Relaxed structures: La4MgOS6

A uniaxial stress strained La4MgOS6 along [0001]. Positive strain is tensile. The atoms and the rest of the lattice relaxed, so that the only stress is the imposed one.

La4MgOS6 (P63mc), +1% uniaxial strain along [0001], relaxed in PBE:
{"group": "P6_3mc", "cell": {"a": 9.528, "c": 6.91}, "sites": [["La", "2b", "1/3", "2/3", 0.2884], ["La", "6c", 0.198, 0.3959, 0.8189], ["Mg", "2a", 0, 0, 0.4881], ["O", "2b", "1/3", "2/3", 0.9427], ["S", "6c", 0.0629, 0.5315, 0.5423], ["S", "6c", 0.1231, 0.2462, 0.2166]]}

La4MgOS6 (P63mc), +2% uniaxial strain along [0001], relaxed in PBE:
{"group": "P6_3mc", "cell": {"a": 9.504, "c": 6.978}, "sites": [["La", "2b", "1/3", "2/3", 0.288], ["La", "6c", 0.1981, 0.3961, 0.8192], ["Mg", "2a", 0, 0, 0.4892], ["O", "2b", "1/3", "2/3", 0.9434], ["S", "6c", 0.0635, 0.5318, 0.5426], ["S", "6c", 0.1233, 0.2466, 0.2155]]}

La4MgOS6 (P63mc), +3% uniaxial strain along [0001], relaxed in PBE:
{"group": "P6_3mc", "cell": {"a": 9.482, "c": 7.047}, "sites": [["La", "2b", "1/3", "2/3", 0.2876], ["La", "6c", 0.1981, 0.3963, 0.8193], ["Mg", "2a", 0, 0, 0.4907], ["O", "2b", "1/3", "2/3", 0.9438], ["S", "6c", 0.0641, 0.5321, 0.5427], ["S", "6c", 0.1235, 0.2471, 0.2147]]}

La4MgOS6 (P63mc), +3% uniaxial strain along [0001], other dimensions held, relaxed in PBE:
{"group": "P6_3mc", "cell": {"a": 9.552, "c": 7.047}, "sites": [["La", "2b", "1/3", "2/3", 0.2887], ["La", "6c", 0.1983, 0.3966, 0.8193], ["Mg", "2a", 0, 0, 0.49], ["O", "2b", "1/3", "2/3", 0.9441], ["S", "6c", 0.0656, 0.5328, 0.5435], ["S", "6c", 0.1231, 0.2462, 0.2137]]}
